Trigonal Ti6NbN7 from first principles

The starting structure is that of TiN (Fm-3m), with 1/7 of the Ti replaced by Nb in one ordered arrangement.

The geometry is from PBE (420 eV cutoff) under symmetry constraints. Values from the machine-learned potential PET-MAD-S 1.6 follow a separate relaxation.

Computing times, on virtual CPUs of a shared Intel Xeon (Granite Rapids) server
Method | k-points | One run
PBE | 11×11×11 | 3.6 min on 1 CPU
r2SCAN | 11×11×11 | 4.4 min on 1 CPU
PET-MAD-S 1.6 | n/a | under 1 s on 1 CPU
One run is the wall time to compute the 14-atom cell from scratch, at fixed geometry with those k-points, plus any analysis of its bands, orbitals and charges, which differs between methods.

The density of states is a broadened average over interpolated bands, and can be 20% or more from the value at the Fermi level itself. The k-mesh alone can make changes of about 3% in the density of states, so its trend here is hardly resolved.

The crystal is trigonal (R-3m). Its primitive cell in fractional coordinates:
a, b, c = 3.015, 3.015, 17.43 Å; α, β, γ = 94.96°, 94.96°, 60°
N 0.3594 0.3594 0.0783
N 0.6406 0.6406 0.9217
N 0.9274 0.9274 0.7823
N 0.2136 0.2136 0.641
N 0.5 0.5 0.5
N 0.7864 0.7864 0.359
N 0.0726 0.0726 0.2177
Ti 0.7157 0.7157 0.1472
Ti 0.2843 0.2843 0.8528
Ti 0.5705 0.5705 0.7116
Ti 0.8568 0.8568 0.5705
Ti 0.1432 0.1432 0.4295
Ti 0.4295 0.4295 0.2884
Nb 0 0 0

At 0 K, PBE finds no imaginary vibration at the zone centre, though PET-MAD-S 1.6 finds it unstable, with imaginary vibration in a supercell of 56 atoms (down to 229i cm⁻¹).

Property | Method and value
Formation energy (eV/atom) | PBE gives −1.608, PET-MAD-S 1.6 gives −1.872
Volume per atom (Å³) | PBE gives 9.75, PET-MAD-S 1.6 gives 9.71
Bulk modulus (GPa) | PBE gives 281, PET-MAD-S 1.6 gives 256
Density of states within 0.4 eV of E_F (states/eV per atom) | PBE gives 0.43

It has no band gap in PBE, and the states at the Fermi level are mainly Ti d.